Relaxed structures: CdZn3Te4

Biaxial strain was applied to CdZn3Te4 in the (001) plane. Positive strain is tensile. Indices refer to the conventional cell of the ordered crystal (P-4m2). The atoms and the rest of the lattice relaxed, so that the only stress is the imposed one.

CdZn3Te4 (P-4m2), relaxed in PBEsol+U (VASP):
{"group": "P-4m2", "cell": {"a": 4.346, "c": 12.359}, "sites": [["Cd", "1d", 0, 0, 0.5], ["Te", "2g", 0, 0.5, 0.1199], ["Te", "2g", 0, 0.5, 0.6412], ["Zn", "1a", 0, 0, 0], ["Zn", "2f", 0.5, 0.5, 0.2399]]}

CdZn3Te4 (P-4m2), relaxed in LDA (SIESTA):
{"group": "P-4m2", "cell": {"a": 4.356, "c": 12.348}, "sites": [["Cd", "1d", 0, 0, 0.5], ["Te", "2g", 0, 0.5, 0.1207], ["Te", "2g", 0, 0.5, 0.6385], ["Zn", "1a", 0, 0, 0], ["Zn", "2f", 0.5, 0.5, 0.2415]]}

CdZn3Te4 (P-4m2), -1.6% biaxial strain in the (001) plane, relaxed in r2SCAN (our DFT code):
{"group": "P-4m2", "cell": {"a": 4.32, "c": 12.74}, "sites": [["Cd", "1d", 0, 0, 0.5], ["Te", "2g", 0, 0.5, 0.12], ["Te", "2g", 0, 0.5, 0.6405], ["Zn", "1a", 0, 0, 0], ["Zn", "2f", 0.5, 0.5, 0.2402]]}

CdZn3Te4 (P-4m2), -1.6% biaxial strain in the (001) plane, relaxed in PBEsol (our DFT code):
{"group": "P-4m2", "cell": {"a": 4.285, "c": 12.623}, "sites": [["Cd", "1d", 0, 0, 0.5], ["Te", "2g", 0, 0.5, 0.1202], ["Te", "2g", 0, 0.5, 0.6401], ["Zn", "1a", 0, 0, 0], ["Zn", "2f", 0.5, 0.5, 0.2405]]}

CdZn3Te4 (P-4m2), -1.6% biaxial strain in the (001) plane, relaxed in PBEsol+U (VASP):
{"group": "P-4m2", "cell": {"a": 4.277, "c": 12.588}, "sites": [["Cd", "1d", 0, 0, 0.5], ["Te", "2g", 0, 0.5, 0.12], ["Te", "2g", 0, 0.5, 0.641], ["Zn", "1a", 0, 0, 0], ["Zn", "2f", 0.5, 0.5, 0.2401]]}

CdZn3Te4 (P-4m2), -1.6% biaxial strain in the (001) plane, relaxed in LDA (SIESTA):
{"group": "P-4m2", "cell": {"a": 4.286, "c": 12.589}, "sites": [["Cd", "1d", 0, 0, 0.5], ["Te", "2g", 0, 0.5, 0.1207], ["Te", "2g", 0, 0.5, 0.6385], ["Zn", "1a", 0, 0, 0], ["Zn", "2f", 0.5, 0.5, 0.2416]]}

CdZn3Te4 (P-4m2), -0.8% biaxial strain in the (001) plane, relaxed in r2SCAN (our DFT code):
{"group": "P-4m2", "cell": {"a": 4.355, "c": 12.628}, "sites": [["Cd", "1d", 0, 0, 0.5], ["Te", "2g", 0, 0.5, 0.12], ["Te", "2g", 0, 0.5, 0.6405], ["Zn", "1a", 0, 0, 0], ["Zn", "2f", 0.5, 0.5, 0.2402]]}

CdZn3Te4 (P-4m2), -0.8% biaxial strain in the (001) plane, relaxed in PBEsol (our DFT code):
{"group": "P-4m2", "cell": {"a": 4.32, "c": 12.509}, "sites": [["Cd", "1d", 0, 0, 0.5], ["Te", "2g", 0, 0.5, 0.1202], ["Te", "2g", 0, 0.5, 0.6401], ["Zn", "1a", 0, 0, 0], ["Zn", "2f", 0.5, 0.5, 0.2405]]}

CdZn3Te4 (P-4m2), -0.8% biaxial strain in the (001) plane, relaxed in PBEsol+U (VASP):
{"group": "P-4m2", "cell": {"a": 4.311, "c": 12.474}, "sites": [["Cd", "1d", 0, 0, 0.5], ["Te", "2g", 0, 0.5, 0.1199], ["Te", "2g", 0, 0.5, 0.6411], ["Zn", "1a", 0, 0, 0], ["Zn", "2f", 0.5, 0.5, 0.24]]}

CdZn3Te4 (P-4m2), -0.8% biaxial strain in the (001) plane, relaxed in LDA (SIESTA):
{"group": "P-4m2", "cell": {"a": 4.321, "c": 12.47}, "sites": [["Cd", "1d", 0, 0, 0.5], ["Te", "2g", 0, 0.5, 0.1207], ["Te", "2g", 0, 0.5, 0.6385], ["Zn", "1a", 0, 0, 0], ["Zn", "2f", 0.5, 0.5, 0.2415]]}

CdZn3Te4 (P-4m2), +0.8% biaxial strain in the (001) plane, relaxed in r2SCAN (our DFT code):
{"group": "P-4m2", "cell": {"a": 4.425, "c": 12.401}, "sites": [["Cd", "1d", 0, 0, 0.5], ["Te", "2g", 0, 0.5, 0.12], ["Te", "2g", 0, 0.5, 0.6405], ["Zn", "1a", 0, 0, 0], ["Zn", "2f", 0.5, 0.5, 0.2401]]}

CdZn3Te4 (P-4m2), +0.8% biaxial strain in the (001) plane, relaxed in PBEsol (our DFT code):
{"group": "P-4m2", "cell": {"a": 4.39, "c": 12.277}, "sites": [["Cd", "1d", 0, 0, 0.5], ["Te", "2g", 0, 0.5, 0.1202], ["Te", "2g", 0, 0.5, 0.6402], ["Zn", "1a", 0, 0, 0], ["Zn", "2f", 0.5, 0.5, 0.2404]]}

CdZn3Te4 (P-4m2), +0.8% biaxial strain in the (001) plane, relaxed in PBEsol+U (VASP):
{"group": "P-4m2", "cell": {"a": 4.381, "c": 12.242}, "sites": [["Cd", "1d", 0, 0, 0.5], ["Te", "2g", 0, 0.5, 0.1199], ["Te", "2g", 0, 0.5, 0.6412], ["Zn", "1a", 0, 0, 0], ["Zn", "2f", 0.5, 0.5, 0.2399]]}

CdZn3Te4 (P-4m2), +0.8% biaxial strain in the (001) plane, relaxed in LDA (SIESTA):
{"group": "P-4m2", "cell": {"a": 4.391, "c": 12.226}, "sites": [["Cd", "1d", 0, 0, 0.5], ["Te", "2g", 0, 0.5, 0.1207], ["Te", "2g", 0, 0.5, 0.6386], ["Zn", "1a", 0, 0, 0], ["Zn", "2f", 0.5, 0.5, 0.2415]]}

CdZn3Te4 (P-4m2), +1.6% biaxial strain in the (001) plane, relaxed in r2SCAN (our DFT code):
{"group": "P-4m2", "cell": {"a": 4.46, "c": 12.285}, "sites": [["Cd", "1d", 0, 0, 0.5], ["Te", "2g", 0, 0.5, 0.12], ["Te", "2g", 0, 0.5, 0.6406], ["Zn", "1a", 0, 0, 0], ["Zn", "2f", 0.5, 0.5, 0.2401]]}

CdZn3Te4 (P-4m2), +1.6% biaxial strain in the (001) plane, relaxed in PBEsol (our DFT code):
{"group": "P-4m2", "cell": {"a": 4.425, "c": 12.159}, "sites": [["Cd", "1d", 0, 0, 0.5], ["Te", "2g", 0, 0.5, 0.1202], ["Te", "2g", 0, 0.5, 0.6402], ["Zn", "1a", 0, 0, 0], ["Zn", "2f", 0.5, 0.5, 0.2404]]}

CdZn3Te4 (P-4m2), +1.6% biaxial strain in the (001) plane, relaxed in PBEsol+U (VASP):
{"group": "P-4m2", "cell": {"a": 4.416, "c": 12.122}, "sites": [["Cd", "1d", 0, 0, 0.5], ["Te", "2g", 0, 0.5, 0.1199], ["Te", "2g", 0, 0.5, 0.6413], ["Zn", "1a", 0, 0, 0], ["Zn", "2f", 0.5, 0.5, 0.2399]]}

CdZn3Te4 (P-4m2), +1.6% biaxial strain in the (001) plane, relaxed in LDA (SIESTA):
{"group": "P-4m2", "cell": {"a": 4.426, "c": 12.101}, "sites": [["Cd", "1d", 0, 0, 0.5], ["Te", "2g", 0, 0.5, 0.1207], ["Te", "2g", 0, 0.5, 0.6387], ["Zn", "1a", 0, 0, 0], ["Zn", "2f", 0.5, 0.5, 0.2415]]}

CdZn3Te4 (P-4m2), +1.6% biaxial strain in the (001) plane, other dimensions held, relaxed in r2SCAN (our DFT code):
{"group": "P-4m2", "cell": {"a": 4.46, "c": 12.516}, "sites": [["Cd", "1d", 0, 0, 0.5], ["Te", "2g", 0, 0.5, 0.1201], ["Te", "2g", 0, 0.5, 0.6404], ["Zn", "1a", 0, 0, 0], ["Zn", "2f", 0.5, 0.5, 0.2402]]}

CdZn3Te4 (P-4m2), +1.6% biaxial strain in the (001) plane, other dimensions held, relaxed in PBEsol (our DFT code):
{"group": "P-4m2", "cell": {"a": 4.425, "c": 12.394}, "sites": [["Cd", "1d", 0, 0, 0.5], ["Te", "2g", 0, 0.5, 0.1202], ["Te", "2g", 0, 0.5, 0.64], ["Zn", "1a", 0, 0, 0], ["Zn", "2f", 0.5, 0.5, 0.2406]]}

CdZn3Te4 (P-4m2), +1.6% biaxial strain in the (001) plane, other dimensions held, relaxed in PBEsol+U (VASP):
{"group": "P-4m2", "cell": {"a": 4.416, "c": 12.359}, "sites": [["Cd", "1d", 0, 0, 0.5], ["Te", "2g", 0, 0.5, 0.12], ["Te", "2g", 0, 0.5, 0.641], ["Zn", "1a", 0, 0, 0], ["Zn", "2f", 0.5, 0.5, 0.24]]}

CdZn3Te4 (P-4m2), +1.6% biaxial strain in the (001) plane, other dimensions held, relaxed in LDA (SIESTA):
{"group": "P-4m2", "cell": {"a": 4.426, "c": 12.348}, "sites": [["Cd", "1d", 0, 0, 0.5], ["Te", "2g", 0, 0.5, 0.1208], ["Te", "2g", 0, 0.5, 0.6384], ["Zn", "1a", 0, 0, 0], ["Zn", "2f", 0.5, 0.5, 0.2416]]}
